Crystal record: Hf2NbZn (P4/mmm)

Hf2NbZn was derived from Hf2NbGa (P4/mmm) by replacing Ga by Zn.

Our DFT code relaxed the cell in r2SCAN, with our DFT code's soft PAW datasets, plane waves to 500 eV, Gaussian smearing of 0.1 eV. A copy was also relaxed with PBEsol (our DFT code).

Computing times, on virtual CPUs of a shared AMD EPYC server
Method | k-points | One run
r2SCAN (our DFT code) | 11×11×6 | 32 s on 1 CPU
PBEsol (our DFT code) | 11×11×6 | 23 s on 1 CPU
rSCAN (VASP) | 11×11×6 | not given
MS-B86bl (VASP) | 11×11×6 | not given
HSE06 (our DFT code) | 9×9×5 | 35 s on 4 CPUs
HISS (our DFT code) | 9×9×5 | 31 s on 4 CPUs
PBEsol+DMFT (w2dynamics) | 14×14×8 | not given
One run is the wall time to compute the 4-atom cell from scratch, at fixed geometry with those k-points, plus any analysis of its bands, orbitals and charges, which differs between methods. DMFT's k-points and times are for primitive cells, which can have fewer atoms, and one run covers its bands and all the iterations of its loop.

The plasma energy is the unscreened one, from the bands' slopes on the Fermi surface, which was sampled on a fine grid of its own, and not on the k-mesh. It is not the plasmon's energy, which is shifted by transitions between bands. Among metals that have been measured, Drude fits to optical data mostly come within 10% of such values for simple and noble metals. They are up to about 40% lower for transition metals and their compounds, and lower still for strongly correlated ones. The mean over directions is a root mean square, and can be far from the value in any one direction: here the values in the basal plane and along c differ by a factor of up to 1.6. Spin-orbit coupling can matter with Hf: in tests on metals with 5d elements, it lowered the plasma energy by 5% typically and 17% at most. The resistivity is only the part that phonons cause in a perfect, ordered crystal, by the Boltzmann equation with harmonic phonons and no thermal expansion. In tests, half of 74 compounds measured 1.1 to 2 times r2SCAN's value, or 1.2 to 2.1 times PBEsol's, in part from their defects. A quarter measured more, carbides often several times as much, and a few about a third less than was computed. Spin-orbit coupling is left out, and can matter with Hf: in tests with Ta, W, Re, Ir and Pt, leaving it out put the resistivity 4 to 36% low. With a mean free path under about 3 nm a real metal's resistivity begins to saturate. That is left out, and may be why PBEsol puts titanium's and vanadium's about 25% high. The mean over directions is the inverse of the mean conductivity, and is near a polycrystal's value.

Method | Formation energy (eV/atom) | Volume per atom (Å³) | Resistivity from phonons at 300 K (mean over directions), in μΩ cm | Drude plasma energy (mean over directions), in eV
r2SCAN | −0.081 | 18.94 | n/a | 5.08
PBEsol | −0.088 | 18.39 | 33.7 | 5.25

It has no band gap in r2SCAN, and the states at the Fermi level are mainly Hf d and Nb d. It has none in HSE06 or HISS either. Dynamical mean-field theory (PBEsol+DMFT in w2dynamics; U = 3 eV and J = 0.48 eV on Nb d) describes the paramagnet at 600 K. Such results depend on U and J. The paramagnet is a Fermi liquid. It has a mass enhancement of 1.1 and no large unscreened d moment.

At 0 K, r2SCAN finds an imaginary vibration in a supercell of 128 atoms, which may only come from too few k-points, though PBEsol finds no imaginary vibration in a supercell of 128 atoms.

data_Hf2NbZn
_symmetry_space_group_name_H-M 'P4/mmm'
_symmetry_Int_Tables_number 123
_cell_length_a 3.395
_cell_length_b 3.395
_cell_length_c 6.576
_cell_angle_alpha 90
_cell_angle_beta 90
_cell_angle_gamma 90
loop_
_atom_site_label
_atom_site_fract_x
_atom_site_fract_y
_atom_site_fract_z
Zn1 0.5 0.5 0.5
Nb1 0.5 0.5 0
Hf1 0 0 0.2514